SrCu2NiF8 (P2/m)

This crystal was built from SrCo2NiF8 (P2/m) by replacing Co by Cu.

The geometry is from PBEsol (our DFT code, 420 eV cutoff) under symmetry constraints. Single-point runs followed with r2SCAN (VASP).

Computing times, on virtual CPUs of a shared AMD EPYC server
Method | k-points | One run
PBEsol (our DFT code) | 7×5×7 | 1.8 min on 1 CPU
r2SCAN (VASP) | 7×5×7 | not given
HISS (our DFT code) | 7×5×7 | 1.8 min on 12 CPUs
HSE06 (our DFT code) | 7×5×7 | 97 s on 12 CPUs
PBEsol+DMFT (w2dynamics) | 8×8×6 | not given
One run is the wall time to compute the 12-atom cell from scratch, at fixed geometry with those k-points, plus any analysis of its bands, orbitals and charges, which differs between methods. DMFT's k-points and times are for primitive cells, which can have fewer atoms, and one run covers its bands and all the iterations of its loop.

A machine-learned potential finds that this structure, once disturbed, distorts and gains at least 42 meV per atom. The density of states is a broadened average over interpolated bands, and can be 20% or more from the value at the Fermi level itself. Bulk SrCu2NiF8 was computed with parallel spins. At its relaxed geometry under PBEsol, the lower of two antiparallel starts ends about 50 meV per magnetic atom lower, so the moment, gap and stability given are not the ground state's.

Monoclinic, P2/m (No. 10), with a = 4.760 Å, b = 6.668 Å, c = 4.802 Å, β = 92.7°
F 2m (0.634, 0, 0.301), 2n (0.689, 1/2, 0.276), 4o (0.186, 0.287, 0.230)
Cu 2l (1/2, 0.268, 1/2)
Ni 1b (0, 1/2, 0)
Sr 1a (0, 0, 0)

At 0 K, PBEsol finds it unstable in this magnetic order. The machine-learned potential MACE-MPA-0 relaxes the crystal into a higher symmetry, or very nearly so.

Property | Method and value
Band gap (eV) | PBEsol gives 0.00, r2SCAN gives 0.43
Formation energy (eV/atom) | PBEsol gives −2.045
Spin moment per atom (μB) | PBEsol gives 0.33, r2SCAN gives 0.33
Volume per atom (Å³) | PBEsol gives 12.69
Density of states within 0.4 eV of E_F (states/eV per atom) | PBEsol gives 0.51
Highest phonon at Γ (cm⁻¹) | PBEsol gives 478

It has no band gap in PBEsol, and the states at the Fermi level are mainly Cu d and Ni d. Dynamical mean-field theory (PBEsol+DMFT in w2dynamics; U = 9.4 eV and J = 0.98 eV on Cu d; U = 8.9 eV and J = 0.93 eV on Ni d; a static U of 12 eV on F p) describes the paramagnet at 600 K. Such results depend on U and J, and a gap is typically 0.6 eV off. The paramagnet is an insulator, whose states are 76% Cu and Ni d just below the gap and 97% just above. It has a gap of about 6.3 eV and unscreened d moments of up to 1.9 μB.